Relaxed structures: PtCu3

Films of PtCu3 with (111) faces were cut to different thicknesses. Each has the bulk's composition, and bare surfaces. The in-plane lattice was held at the bulk's, and all atoms relaxed.

The (111) surface of PtCu3 (Pm-3m), 4.3 Å film, relaxed in PBE:
8
Lattice="5.2724 0 0 -2.6362 4.566 0 0 0 15.1517" pbc="T T F"
Cu 0 1.484 6.489
Cu -1.351 3.824 6.489
Cu 1.351 3.824 6.489
Pt 2.636 1.522 6.582
Pt 0 3.044 8.569
Cu 1.285 0.742 8.663
Cu 3.987 0.742 8.663
Cu 2.636 3.082 8.663
